Relaxed structures: Mg2GeSn3O6

In Mg2GeSn3O6, every Mg atom was replaced by Cu or Zn. Each began in the structure of Mg2GeSn3O6, and the atoms and the lattice relaxed within its symmetry.

Cu2GeSn3O6 (Cm), relaxed in r2SCAN (VASP):
{"group": "Cm", "cell": {"a": 13.844, "b": 5.378, "c": 5.168, "beta": 98.55}, "sites": [["Cu", "2a", 0.0319, 0.5, 0.3265], ["Cu", "2a", 0.3873, 0.5, 0.0403], ["Ge", "2a", 0.1937, 0, 0.7203], ["O", "4b", 0.0927, 0.236, 0.6531], ["O", "4b", 0.245, 0.2315, 0.9872], ["O", "4b", 0.4123, 0.2499, 0.3499], ["Sn", "2a", 0.1262, 0.5, 0.9703], ["Sn", "2a", 0.3015, 0, 0.3124], ["Sn", "2a", 0.4595, 0.5, 0.6498]]}

Zn2GeSn3O6 (Cm), unstable to distortion according to a learned potential, relaxed in r2SCAN (VASP):
{"group": "Cm", "cell": {"a": 15.2, "b": 5.327, "c": 5.049, "beta": 106.28}, "sites": [["Ge", "2a", 0.3224, 0.5, 0.312], ["O", "4b", 0.0701, 0.2471, 0.7236], ["O", "4b", 0.253, 0.2522, 0.0153], ["O", "4b", 0.4251, 0.2545, 0.2791], ["Sn", "2a", 0.0415, 0, 0.3799], ["Sn", "2a", 0.1762, 0.5, 0.6711], ["Sn", "2a", 0.3574, 0, 0.9612], ["Zn", "2a", 0.1415, 0, 0.0229], ["Zn", "2a", 0.4643, 0, 0.617]]}
